Relaxed structures: Cr2AlNbSe6

Biaxial strain was applied to Cr2AlNbSe6 in the (0001) plane. Positive strain is tensile. The atoms and the rest of the lattice relaxed, so that the only stress is the imposed one.

Cr2AlNbSe6 (R3), -0.75% biaxial strain in the (0001) plane, spin-polarized, relaxed in PBEsol (VASP):
{"group": "R3", "cell": {"a": 6.308, "c": 16.937}, "sites": [["Al", "3a", 0, 0, 0.0206], ["Cr", "3a", 0, 0, 0.3482], ["Cr", "3a", 0, 0, 0.6883], ["Nb", "3a", 0, 0, 0.8463], ["Se", "9b", 0.0102, 0.6748, 0.2682], ["Se", "9b", 0.0123, 0.343, 0.0973]]}

Cr2AlNbSe6 (R3), +0.75% biaxial strain in the (0001) plane, spin-polarized, relaxed in PBEsol (VASP):
{"group": "R3", "cell": {"a": 6.404, "c": 16.673}, "sites": [["Al", "3a", 0, 0, 0.9774], ["Cr", "3a", 0, 0, 0.3127], ["Cr", "3a", 0, 0, 0.652], ["Nb", "3a", 0, 0, 0.1533], ["Se", "9b", 0.001, 0.6591, 0.0652], ["Se", "9b", 0.0106, 0.3439, 0.2363]]}

Cr2AlNbSe6 (R3), +1.5% biaxial strain in the (0001) plane, spin-polarized, relaxed in PBEsol (VASP):
{"group": "R3", "cell": {"a": 6.451, "c": 16.543}, "sites": [["Al", "3a", 0, 0, 0.9763], ["Cr", "3a", 0, 0, 0.3132], ["Cr", "3a", 0, 0, 0.6521], ["Nb", "3a", 0, 0, 0.1532], ["Se", "9b", 0.0005, 0.6594, 0.0652], ["Se", "9b", 0.0111, 0.343, 0.2365]]}

Cr2AlNbSe6 (R3), +1.5% biaxial strain in the (0001) plane, other dimensions held, spin-polarized, relaxed in PBEsol (VASP):
{"group": "R3", "cell": {"a": 6.451, "c": 16.805}, "sites": [["Al", "3a", 0, 0, 0.9772], ["Cr", "3a", 0, 0, 0.3127], ["Cr", "3a", 0, 0, 0.652], ["Nb", "3a", 0, 0, 0.154], ["Se", "9b", 0.0005, 0.6617, 0.0643], ["Se", "9b", 0.0112, 0.3419, 0.2371]]}
